Relaxed structures: ZnS

A uniaxial stress strained ZnS along [110]. Positive strain is tensile. The atoms and the rest of the lattice relaxed, so that the only stress is the imposed one.

ZnS (F-43m), -0.8% uniaxial strain along [110], relaxed in PBE (Quantum ESPRESSO):
{"group": "Imm2", "cell": {"a": 3.824, "b": 3.854, "c": 5.478}, "sites": [["S", "2b", 0, 0.5, 0.2493], ["Zn", "2a", 0, 0, 0.0007]]}

ZnS (F-43m), -0.8% uniaxial strain along [110], relaxed in r2SCAN (GPAW):
{"group": "Imm2", "cell": {"a": 3.77, "b": 3.8, "c": 5.4}, "sites": [["S", "2b", 0, 0.5, 0.2493], ["Zn", "2a", 0, 0, 0.0007]]}

ZnS (F-43m), -1.6% uniaxial strain along [110], relaxed in PBE (Quantum ESPRESSO):
{"group": "Imm2", "cell": {"a": 3.793, "b": 3.853, "c": 5.504}, "sites": [["S", "2b", 0, 0.5, 0.2487], ["Zn", "2a", 0, 0, 0.0013]]}

ZnS (F-43m), -1.6% uniaxial strain along [110], relaxed in r2SCAN (GPAW):
{"group": "Imm2", "cell": {"a": 3.74, "b": 3.799, "c": 5.426}, "sites": [["S", "2b", 0, 0.5, 0.2486], ["Zn", "2a", 0, 0, 0.0014]]}

ZnS (F-43m), -2.4% uniaxial strain along [110], relaxed in PBE (Quantum ESPRESSO):
{"group": "Imm2", "cell": {"a": 3.762, "b": 3.852, "c": 5.528}, "sites": [["S", "2b", 0, 0.5, 0.248], ["Zn", "2a", 0, 0, 0.002]]}

ZnS (F-43m), -2.4% uniaxial strain along [110], relaxed in r2SCAN (GPAW):
{"group": "Imm2", "cell": {"a": 3.71, "b": 3.799, "c": 5.452}, "sites": [["S", "2b", 0, 0.5, 0.2478], ["Zn", "2a", 0, 0, 0.0022]]}

ZnS (F-43m), -2.4% uniaxial strain along [110], other dimensions held, relaxed in PBE (Quantum ESPRESSO):
{"group": "Imm2", "cell": {"a": 3.762, "b": 3.855, "c": 5.452}, "sites": [["S", "2b", 0, 0.5, 0.7522], ["Zn", "2a", 0, 0, 0.9978]]}

ZnS (F-43m), -2.4% uniaxial strain along [110], other dimensions held, relaxed in r2SCAN (GPAW):
{"group": "Imm2", "cell": {"a": 3.71, "b": 3.801, "c": 5.375}, "sites": [["S", "2b", 0, 0.5, 0.7524], ["Zn", "2a", 0, 0, 0.9976]]}
